Relaxed structures: ScBi2SbTe6

Sheets with different numbers of (001) layers were taken from layered ScBi2SbTe6, stacked as in the bulk. Indices refer to the conventional cell of the ordered crystal (Pm). Each sheet stands free in vacuum, and its atoms and in-plane lattice relaxed.

ScBi2SbTe6 (Pm), relaxed in HSE06+D3 (VASP):
{"group": "Pm", "cell": {"a": 7.451, "b": 4.268, "c": 10.705, "beta": 103.53}, "sites": [["Bi", "1a", 0.6103, 0, 0.8169], ["Bi", "1b", 0.0998, 0.5, 0.8008], ["Sb", "1a", 0.4068, 0, 0.2063], ["Sc", "1b", 0.8863, 0.5, 0.1779], ["Te", "1a", 0.2172, 0, 0.6416], ["Te", "1a", 0.7903, 0, 0.3382], ["Te", "1a", 0.9974, 0, 0.0157], ["Te", "1b", 0.2665, 0.5, 0.3464], ["Te", "1b", 0.5116, 0.5, 0.0128], ["Te", "1b", 0.7137, 0.5, 0.6434]]}

A sheet of ScBi2SbTe6 (Pm), 1 layer, relaxed in HSE06+D3 (VASP):
10
Lattice="7.4401 0 0 0 4.2595 0 0 0 20.4608" pbc="T T F"
Te 2.514 0 6.55
Te 6.2 2.13 6.571
Bi 1.241 2.13 8.205
Bi 4.994 0 8.404
Te 7.385 0 10.44
Te 3.773 2.13 10.41
Sc 6.149 2.13 12.141
Sb 2.51 0 12.483
Te 5.042 0 13.822
Te 1.114 2.13 13.922

A sheet of ScBi2SbTe6 (Pm), 1 layer, relaxed in rVV10 (our DFT code):
10
Lattice="7.5686 0 0 0 4.3367 0 0 0 20.4608" pbc="T T F"
Te 2.553 0 6.478
Te 6.315 2.168 6.484
Bi 1.265 2.168 8.199
Bi 5.073 0 8.336
Te 3.849 2.168 10.417
Te 7.509 0 10.451
Sc 6.255 2.168 12.183
Sb 2.546 0 12.534
Te 5.168 0 13.871
Te 1.093 2.168 13.996

A sheet of ScBi2SbTe6 (Pm), 1 layer, relaxed in r2SCAN+D3(BJ) (our DFT code):
10
Lattice="7.4599 0 0 0 4.2695 0 0 0 20.4608" pbc="T T F"
Te 2.518 0 6.541
Te 6.221 2.135 6.553
Bi 1.244 2.135 8.22
Bi 5.002 0 8.384
Te 7.403 0 10.442
Te 3.788 2.135 10.412
Sc 6.168 2.135 12.156
Sb 2.516 0 12.482
Te 5.06 0 13.827
Te 1.111 2.135 13.932

A sheet of ScBi2SbTe6 (Pm), 2 layers, relaxed in HSE06+D3 (VASP):
20
Lattice="7.446 0 0 0 4.2635 0 0 0 30.816" pbc="T T F"
Te 2.502 0 6.494
Te 6.194 2.132 6.512
Bi 1.229 2.132 8.149
Bi 4.985 0 8.339
Te 3.764 2.132 10.346
Te 7.377 0 10.379
Sc 6.14 2.132 12.077
Sb 2.499 0 12.405
Te 5.03 0 13.751
Te 1.103 2.132 13.848
Te 0.007 0 16.974
Te 3.693 2.132 17.002
Bi 6.174 2.132 18.63
Bi 2.491 0 18.829
Te 1.264 2.132 20.831
Te 4.88 0 20.857
Sc 3.64 2.132 22.559
Sb 0.001 0 22.897
Te 2.532 0 24.237
Te 6.048 2.132 24.333

A sheet of ScBi2SbTe6 (Pm), 2 layers, relaxed in rVV10 (our DFT code):
20
Lattice="7.5938 0 0 0 4.349 0 0 0 30.816" pbc="T T F"
Te 2.556 0 6.459
Te 6.338 2.175 6.459
Bi 1.268 2.175 8.172
Bi 5.091 0 8.302
Te 7.522 0 10.427
Te 3.863 2.175 10.38
Sc 6.268 2.175 12.15
Sb 2.549 0 12.473
Te 5.168 0 13.836
Te 1.101 2.175 13.954
Te 7.586 0 16.878
Te 3.771 2.175 16.88
Bi 6.286 2.175 18.601
Bi 2.53 0 18.728
Te 4.961 0 20.841
Te 1.295 2.175 20.806
Sc 3.699 2.175 22.574
Sb 7.579 0 22.911
Te 2.608 0 24.252
Te 6.12 2.175 24.367

A sheet of ScBi2SbTe6 (Pm), 2 layers, relaxed in r2SCAN+D3(BJ) (our DFT code):
20
Lattice="7.4675 0 0 0 4.274 0 0 0 30.816" pbc="T T F"
Te 2.509 0 6.49
Te 6.218 2.137 6.501
Bi 1.235 2.137 8.167
Bi 4.998 0 8.327
Te 7.398 0 10.389
Te 3.783 2.137 10.354
Sc 6.163 2.137 12.1
Sb 2.509 0 12.408
Te 5.052 0 13.765
Te 1.104 2.137 13.863
Te 0 0 16.961
Te 3.707 2.137 16.974
Bi 6.186 2.137 18.64
Bi 2.492 0 18.801
Te 1.271 2.137 20.825
Te 4.888 0 20.855
Sc 3.649 2.137 22.569
Sb 7.465 0 22.889
Te 2.542 0 24.236
Te 6.057 2.137 24.337
